Relaxed structures: NiGe

Films of NiGe with (100) faces were cut to different thicknesses. Each has the bulk's composition, and bare surfaces. The in-plane lattice was held at the bulk's, and all atoms relaxed.

The (100) surface of NiGe (Pnma), 13.3 Å film, relaxed in PBEsol (GPAW):
20
Lattice="3.4303 0 0 0 5.7452 0 0 0 25.6603" pbc="T T F"
Ge 2.573 3.46 6.561
Ni 2.573 1.14 7.524
Ni 0.858 4.782 7.554
Ge 0.858 2.38 8.425
Ge 2.573 5.234 9.146
Ni 2.573 1.798 10.145
Ni 0.858 3.926 10.215
Ge 0.858 0.482 11.148
Ge 2.573 3.382 11.844
Ni 2.573 1.073 12.764
Ni 0.858 4.672 12.896
Ge 0.858 2.364 13.817
Ge 2.573 5.263 14.512
Ni 2.573 1.819 15.445
Ni 0.858 3.947 15.515
Ge 0.858 0.511 16.515
Ge 2.573 3.365 17.235
Ni 2.573 0.963 18.106
Ni 0.858 4.605 18.136
Ge 0.858 2.285 19.099
